Relaxed structures: ScInAlN3

In ScInAlN3, every In atom was replaced by Ga or Y. Each began in the structure of ScInAlN3, and the atoms and the lattice relaxed within its symmetry.

ScInAlN3 (P3m1), relaxed in LDA (VASP):
{"group": "P3m1", "cell": {"a": 3.099, "c": 7.553}, "sites": [["Al", "1a", 0, 0, 0.6709], ["In", "1c", "2/3", "1/3", 0.3376], ["N", "1a", 0, 0, 0.1559], ["N", "1b", "1/3", "2/3", 0.5271], ["N", "1c", "2/3", "1/3", 0.8194], ["Sc", "1b", "1/3", "2/3", 0.9891]]}

ScGaAlN3 (P3m1), relaxed in LDA (VASP):
{"group": "P3m1", "cell": {"a": 2.999, "c": 7.262}, "sites": [["Al", "1a", 0, 0, 0.6627], ["Ga", "1c", "2/3", "1/3", 0.3375], ["N", "1a", 0, 0, 0.1768], ["N", "1b", "1/3", "2/3", 0.5078], ["N", "1c", "2/3", "1/3", 0.8175], ["Sc", "1b", "1/3", "2/3", 0.9977]]}

ScYAlN3 (P3m1), held on the lattice of ScInAlN3, relaxed in LDA (VASP):
{"group": "P3m1", "cell": {"a": 3.099, "c": 7.553}, "sites": [["Al", "1a", 0, 0, 0.6735], ["N", "1a", 0, 0, 0.1515], ["N", "1b", "1/3", "2/3", 0.5316], ["N", "1c", "2/3", "1/3", 0.8184], ["Sc", "1b", "1/3", "2/3", 0.9833], ["Y", "1c", "2/3", "1/3", 0.3417]]}
